Relaxed structures: ZrRh6Ga

In ZrRh6Ga, a fraction x of the Ga atoms was replaced by Al. Every composition used one cell of 16 atoms with 2 of these sites, and the atoms and the lattice relaxed.

Zr2Rh12AlGa (I4/mmm), relaxed in PBEsol (Quantum ESPRESSO):
{"group": "I4/mmm", "cell": {"a": 7.724, "c": 7.658}, "sites": [["Al", "2a", 0, 0, 0], ["Ga", "2b", 0, 0, 0.5], ["Rh", "8h", 0.2495, 0.2495, 0], ["Rh", "16n", 0, 0.2419, 0.2499], ["Zr", "4c", 0, 0.5, 0]]}

ZrRh6Al (P4/mmm), relaxed in PBEsol (Quantum ESPRESSO):
{"group": "P4/mmm", "cell": {"a": 5.46, "c": 3.824}, "sites": [["Al", "1c", 0.5, 0.5, 0], ["Rh", "2f", 0, 0.5, 0], ["Rh", "4k", 0.2586, 0.2586, 0.5], ["Zr", "1a", 0, 0, 0]]}
